Crystal record: B3Al4P3As4 (R3m)

This crystal was derived from In3Al4P3As4 (R3m; itself made from AlAs by substitution) by replacing In by B.

How was it computed?
Structure relaxed by r2SCAN in our DFT code. Also run on that structure: the hybrid HSE06 (our DFT code).

Computing times, on virtual CPUs of a shared Intel Xeon server
Method | k-points | One run
r2SCAN (our DFT code) | 7×7×7 | 1.8 min on 2 CPUs
r2SCAN+rVV10 (our DFT code) | 7×7×7 | 2.2 min on 1 CPU
mBEEF (VASP) | 7×7×7 | not given
HSE06 (our DFT code) | 4×4×4 | 94 s on 2 CPUs
HSE12s (our DFT code) | 4×4×4 | 1.7 min on 2 CPUs
One run is the wall time to compute the 14-atom cell from scratch, at fixed geometry with those k-points, plus any analysis of its bands, orbitals and charges, which differs between methods.

The formation energy's elemental references include orthorhombic P. For the thermal conductivity, force constants were fitted to randomly displaced supercells, with k-meshes of their own, for the phonons' Boltzmann equation with three-phonon, four-phonon and isotope scattering. The crystal is perfect, ordered and at its 0 K volume, and conduction and scattering by electrons are left out. With r2SCAN or PBEsol, half of about 90 measured crystals came within a fifth and nine in ten within a factor of 2, not counting the softest and most anharmonic, for which no value is given. A random alloy can conduct several times less than an ordered one, and tens of times less if its masses differ widely. A learned potential lacks long-range dipole forces, and is typically 10 to 25% from DFT.

Where are the atoms?
The crystal is trigonal (R3m). Its primitive cell in POSCAR format:
B3Al4P3As4
1.0
-3.6787 0 0
1.8393 -3.1858 0
1.8393 1.0619 21.4993
Al P As B
4 3 4 3
Direct
0.0068 0.0034 0.0101
0.5672 0.2836 0.8507
0.7141 0.8571 0.5712
0.8552 0.4276 0.2828
0.2059 0.6029 0.8088
0.4938 0.7469 0.2407
0.0801 0.0401 0.1202
0.6423 0.3211 0.9634
0.7905 0.8952 0.6857
0.3497 0.1749 0.5246
0.9316 0.4658 0.3975
0.1448 0.5724 0.7171
0.2854 0.1427 0.4281
0.4326 0.7163 0.1489

What is known of its stability?
At 0 K, r2SCAN finds no imaginary vibration at the zone centre.

What does the calculation predict?
Method | Band gap (eV) | Formation energy (eV/atom) | Volume per atom (Å³) | Mean lattice thermal conductivity at 300 K (W/(m K))
r2SCAN | 0.87 | −0.242 | 18.00 | 27.2
HSE06 | 1.27 | n/a | n/a | n/a

In r2SCAN the gap is nearly direct; the valence edge is mainly As p. PBEsol in our DFT code disagrees on the band gap, giving 0.39 eV.